Relaxed structures: Hf2GaSb3

One point defect at a time was put into Hf2GaSb3: Sb vacancy (8-fold site); Hf vacancy; Sb-on-Hf antisite. The perfect cell has 24 atoms. Its lattice was held, and the atoms relaxed.

Hf2GaSb3 (P-4m2), relaxed in r2SCAN (VASP):
{"group": "P-4m2", "cell": {"a": 3.906, "c": 8.675}, "sites": [["Ga", "1b", 0.5, 0.5, 0], ["Hf", "2g", 0, 0.5, 0.26], ["Sb", "1a", 0, 0, 0], ["Sb", "2g", 0, 0.5, 0.6154]]}

A neutral Sb vacancy (8-fold site) in Hf2GaSb3 (P-4m2), 24-atom cell, relaxed in r2SCAN (VASP):
{"group": "I-4m2", "cell": {"a": 7.812, "c": 17.351}, "sites": [["Ga", "8g", 0.2317, 0.2317, 0], ["Hf", "8i", 0, 0.2511, 0.6306], ["Hf", "8i", 0, 0.2563, 0.1313], ["Sb", "2b", 0, 0, 0.5], ["Sb", "4f", 0, 0.5, 0.5009], ["Sb", "8i", 0, 0.2466, 0.8129], ["Sb", "8i", 0, 0.2473, 0.3091]]}

A neutral Sb vacancy (8-fold site) in Hf2GaSb3 (P-4m2), 24-atom cell, relaxed in PBEsol (VASP):
{"group": "I-4m2", "cell": {"a": 7.754, "c": 17.173}, "sites": [["Ga", "8g", 0.2304, 0.2304, 0], ["Hf", "8i", 0, 0.251, 0.6303], ["Hf", "8i", 0, 0.2542, 0.1311], ["Sb", "2b", 0, 0, 0.5], ["Sb", "4f", 0, 0.5, 0.5006], ["Sb", "8i", 0, 0.2472, 0.8111], ["Sb", "8i", 0, 0.2481, 0.3089]]}

A neutral Hf vacancy in Hf2GaSb3 (P-4m2), 24-atom cell, relaxed in r2SCAN (VASP):
23
Lattice="0 7.8123 0 -7.8123 0 0 3.9061 3.9061 8.6754" pbc="T T T"
Ga -5.859 1.917 0.035
Ga -5.859 5.895 0.035
Sb -3.911 3.906 0.091
Sb 0.005 3.906 0.091
Sb -3.849 7.812 0.071
Sb -0.057 7.812 0.071
Hf -3.967 1.96 2.327
Hf 0.061 1.96 2.327
Hf -3.967 5.853 2.327
Hf 0.061 5.853 2.327
Sb -5.859 7.812 3.195
Sb -1.953 7.812 3.304
Sb -5.859 3.906 3.41
Sb -1.953 3.906 3.471
Sb -3.896 5.898 5.385
Sb -0.01 5.898 5.385
Sb -3.896 9.726 5.385
Sb -0.01 9.726 5.385
Hf 1.953 3.906 6.393
Hf -1.953 3.906 6.498
Hf -1.953 7.812 6.471
Ga 1.953 6.003 8.173
Ga 1.953 9.621 8.173

A neutral Hf vacancy in Hf2GaSb3 (P-4m2), 24-atom cell, relaxed in PBEsol (VASP):
23
Lattice="0 7.7545 0 -7.7545 0 0 3.8772 3.8772 8.5865" pbc="T T T"
Ga -5.816 1.942 0.02
Ga -5.816 5.813 0.02
Sb -3.868 7.754 0.024
Sb -0.01 7.754 0.024
Hf -3.886 1.954 2.249
Hf 0.009 1.954 2.249
Hf -3.886 5.8 2.249
Hf 0.009 5.8 2.249
Sb -5.816 7.754 3.121
Sb -5.816 3.877 3.327
Sb -1.939 7.754 3.281
Sb -1.939 3.877 3.43
Sb -3.929 5.866 5.316
Sb 0.051 5.866 5.316
Sb -3.929 9.643 5.316
Sb 0.051 9.643 5.316
Hf 1.939 3.877 6.346
Hf -1.939 3.877 6.392
Hf -1.939 7.754 6.358
Ga 1.939 5.832 8.455
Ga 1.939 9.677 8.455
Sb 0.007 7.754 8.582
Sb 3.871 7.754 8.582

A neutral Sb-on-Hf antisite in Hf2GaSb3 (P-4m2), 24-atom cell, relaxed in r2SCAN (VASP):
24
Lattice="0 7.8123 0 -7.8123 0 0 3.9061 3.9061 8.6754" pbc="T T T"
Ga -5.859 1.933 0.004
Ga -1.953 1.936 0.045
Ga -5.859 5.88 0.004
Ga -1.953 5.877 0.045
Sb -3.893 7.812 0.012
Sb -0.013 7.812 0.012
Sb -7.744 3.906 0.074
Sb -3.974 3.906 0.074
Hf -3.906 1.958 2.269
Hf 0 1.958 2.269
Hf -3.906 5.854 2.269
Hf 0 5.854 2.269
Sb -5.859 7.812 3.104
Sb -1.953 7.812 3.344
Sb -5.859 3.906 3.388
Sb -1.953 3.906 3.401
Sb -3.829 5.788 5.285
Sb -0.077 5.788 5.285
Sb -3.829 9.837 5.285
Sb -0.077 9.837 5.285
Sb 1.953 7.812 6.334
Hf 1.953 3.906 6.435
Hf -1.953 7.812 6.428
Hf -1.953 3.906 6.479

A neutral Sb-on-Hf antisite in Hf2GaSb3 (P-4m2), 24-atom cell, relaxed in PBEsol (VASP):
24
Lattice="0 7.7545 0 -7.7545 0 0 3.8772 3.8772 8.5865" pbc="T T T"
Ga -5.816 1.915 0.008
Ga -1.939 1.927 0.046
Ga -5.816 5.84 0.008
Ga -1.939 5.828 0.046
Sb -3.863 7.754 0.013
Sb -0.014 7.754 0.013
Sb -7.688 3.877 0.069
Sb -3.944 3.877 0.069
Hf -3.875 1.944 2.242
Hf -0.002 1.944 2.242
Hf -3.875 5.811 2.242
Hf -0.002 5.811 2.242
Sb -5.816 7.754 3.085
Sb -1.939 7.754 3.316
Sb -5.816 3.877 3.351
Sb -1.939 3.877 3.359
Sb -3.804 5.746 5.231
Sb -0.073 5.746 5.231
Sb -3.804 9.763 5.231
Sb -0.073 9.763 5.231
Sb 1.939 7.754 6.27
Hf -1.939 3.877 6.411
Hf 1.939 3.877 6.372
Hf -1.939 7.754 6.366
